Relaxed structures from a DFT study of Na on Ga's site in GaP (F-43m)

They can include metastable forms and reference structures, such as a clean host or a free molecule. Learned potentials proposed many of the starting structures, and made any amorphous part.

A periodic cell (Ga26NaP27, charge +2), relaxed in DD-RSH-CAM:
54
Lattice="-8.178 0 8.178 0 8.178 8.178 -8.178 8.178 0" pbc="T T T"
Ga -5.471 5.494 0.155
Ga -5.683 8.04 2.465
Ga -5.228 2.683 2.703
Ga -8.084 5.321 2.84
Ga -10.83 8.084 2.761
Ga -0.199 3.039 3.022
P -3.945 4.083 4.1
P -6.775 6.722 4.146
P -9.435 9.479 4.09
Ga -7.773 2.723 5.418
Ga -10.977 5.462 5.533
Ga -5.274 5.468 5.474
Ga -8.095 8.133 5.496
Ga -13.469 8.197 5.53
Ga -5.55 10.912 5.453
Ga -10.725 10.961 5.468
P -9.496 6.774 6.809
P -3.955 6.883 6.849
P -12.062 9.574 6.793
P -6.648 4.121 6.854
P -6.804 9.534 6.867
P -9.47 12.343 6.919
Na -1.225 8.159 7.735
Ga -10.942 2.904 8.086
Ga -13.685 10.634 8.119
Ga -8.075 5.484 8.161
Ga -10.814 8.152 8.192
Ga -5.383 8.201 8.184
Ga -8.152 10.904 8.235
Ga -10.993 13.499 8.299
P -15.182 8.855 8.795
P -9.471 4.12 9.486
P -6.769 6.858 9.545
P -3.882 9.499 9.468
P -12.481 12.131 9.532
P -12.16 6.797 9.585
P -9.53 9.557 9.583
P -6.749 12.172 9.646
P -9.609 14.65 9.796
Ga -11.073 10.811 10.847
Ga -10.794 5.485 10.949
Ga -5.484 5.462 10.924
Ga -8.128 8.222 10.913
P -12.634 9.518 12.041
P -6.604 9.477 12.217
P -9.493 6.917 12.327
P -12.268 14.971 12.288
P -15.041 12.489 12.46
P -9.823 11.854 12.612
Ga -11.125 8.283 13.338
Ga -8.174 5.755 13.922
P -9.951 10.246 14.205
P -12.445 12.355 15.019
P -14.818 15.382 15.382

A periodic cell (Ga26NaP27), relaxed in DD-RSH-CAM:
54
Lattice="-8.178 0 8.178 0 8.178 8.178 -8.178 8.178 0" pbc="T T T"
Ga -5.479 2.844 2.699
Ga -2.789 0.211 2.783
Ga -8.209 5.455 2.844
P -4.089 4.151 4.09
P -6.813 6.864 4.098
P -9.526 9.623 4.135
Ga -5.389 0.208 5.392
Ga -2.698 2.847 5.479
Ga -10.872 5.434 5.484
Ga -5.469 5.489 5.466
Ga -8.183 8.205 5.464
P -6.814 4.086 6.813
P -9.532 6.831 6.824
P -4.1 6.864 6.811
P -12.218 9.625 6.832
P -6.823 9.587 6.82
P -9.507 12.396 6.848
Ga -8.178 5.442 8.177
Ga -13.514 5.457 8.15
Ga -2.843 5.46 8.208
Ga -10.89 8.206 8.175
Ga -5.469 8.205 8.179
Ga -13.727 10.842 8.22
Ga -8.179 10.963 8.177
Na -8.171 15.624 8.188
P -15.101 9.41 9.433
P -9.541 4.088 9.543
P -6.824 6.831 9.532
P -12.256 6.864 9.545
P -9.533 9.587 9.534
P -4.139 9.624 9.521
P -12.333 12.2 9.535
P -6.848 12.391 9.509
P -9.927 14.794 9.93
Ga -16.312 10.842 10.807
Ga -5.482 5.436 10.871
Ga -10.889 5.489 10.889
Ga -8.174 8.205 10.889
Ga -13.672 8.273 10.861
Ga -10.92 10.914 10.924
P -6.829 9.621 12.219
P -14.999 12.201 12.2
P -9.543 6.863 12.257
P -12.264 9.527 12.27
P -9.531 12.199 12.337
P -12.264 14.941 12.266
Ga -8.144 5.46 13.513
Ga -13.611 10.915 13.613
Ga -10.857 8.272 13.676
Ga -8.221 10.835 13.73
P -14.607 14.797 14.611
P -12.198 12.201 15.002
P -9.427 9.403 15.108
Ga -10.803 10.838 16.313

A periodic cell (Ga26NaP27, charge +1, net moment 1 μB), relaxed in HSE06:
54
Lattice="-8.178 0 8.178 0 8.178 8.178 -8.178 8.178 0" pbc="T T T"
Ga -5.534 5.485 0.098
Ga -5.628 8.18 2.614
Ga -5.289 2.695 2.704
Ga -8.005 5.488 2.71
Ga -10.842 8.134 2.78
P -4.017 4.091 4.105
P -9.504 9.538 4.096
P -6.784 6.78 4.179
Ga -5.539 10.906 5.447
Ga -7.744 2.751 5.466
Ga -0.038 5.447 5.453
Ga -5.306 5.496 5.494
Ga -13.558 8.175 5.503
Ga -8.194 8.162 5.478
Ga -10.863 10.885 5.473
Ga -10.988 5.444 5.56
P -9.546 6.793 6.837
P -6.825 9.515 6.843
P -9.531 12.26 6.846
P -6.653 4.163 6.899
P -3.952 6.883 6.857
P -12.237 9.554 6.856
Na -0.642 8.334 7.816
Ga -10.941 2.898 8.129
Ga -8.15 5.472 8.191
Ga -10.91 8.155 8.201
Ga -5.403 8.196 8.179
Ga -8.194 10.876 8.195
Ga -13.633 10.832 8.287
Ga -10.891 13.571 8.251
P -15.126 9.468 9.397
P -9.512 4.106 9.54
P -6.775 6.835 9.542
P -3.939 9.51 9.486
P -12.298 6.822 9.572
P -9.556 9.531 9.57
P -12.293 12.246 9.579
P -6.794 12.166 9.602
P -9.581 14.78 9.737
Ga -16.32 10.849 10.843
Ga -10.885 5.471 10.893
Ga -8.155 8.186 10.896
Ga -11.011 10.816 10.908
Ga -13.646 13.626 10.929
P -12.477 9.502 12.178
P -6.665 9.486 12.211
P -15.047 12.268 12.244
P -9.531 6.845 12.26
P -12.258 14.966 12.291
P -9.776 11.824 12.705
Ga -11.001 8.245 13.445
P -9.899 10.227 14.294
P -14.933 14.929 14.929
P -12.438 12.319 15.039

A periodic cell (Ga26NaP27, charge +1, net moment 1 μB), relaxed in DD-RSH-CAM:
54
Lattice="-8.178 0 8.178 0 8.178 8.178 -8.178 8.178 0" pbc="T T T"
Ga -5.537 5.485 0.104
Ga -5.637 8.181 2.61
Ga -5.289 2.696 2.711
Ga -8.005 5.498 2.699
Ga -10.838 8.138 2.774
P -4.014 4.094 4.107
P -9.502 9.54 4.096
P -6.789 6.778 4.179
Ga -5.541 10.906 5.447
Ga -7.735 2.756 5.464
Ga -5.308 5.494 5.494
Ga -0.036 5.45 5.454
Ga -13.555 8.168 5.507
Ga -8.196 8.164 5.479
Ga -10.862 10.885 5.474
Ga -10.98 5.442 5.562
P -9.544 6.796 6.84
P -6.828 9.519 6.845
P -9.529 12.26 6.843
P -6.648 4.166 6.911
P -3.956 6.882 6.859
P -12.234 9.552 6.857
Na -0.627 8.336 7.783
Ga -10.945 2.893 8.128
Ga -8.151 5.472 8.194
Ga -10.91 8.153 8.205
Ga -5.406 8.199 8.18
Ga -8.198 10.877 8.197
Ga -10.89 13.572 8.246
Ga -13.63 10.826 8.294
P -15.147 9.451 9.373
P -9.514 4.103 9.537
P -6.772 6.836 9.542
P -3.943 9.513 9.489
P -12.298 6.822 9.577
P -9.553 9.529 9.574
P -6.799 12.165 9.608
P -12.29 12.252 9.585
P -9.57 14.804 9.709
Ga -16.319 10.844 10.835
Ga -10.881 5.471 10.894
Ga -8.153 8.182 10.898
Ga -11.003 10.819 10.91
Ga -13.648 13.627 10.934
P -12.482 9.506 12.171
P -6.661 9.479 12.211
P -15.051 12.266 12.242
P -9.534 6.849 12.264
P -12.247 14.962 12.287
P -9.774 11.806 12.724
Ga -11.01 8.244 13.448
P -9.901 10.216 14.302
P -14.944 14.937 14.943
P -12.442 12.322 15.036
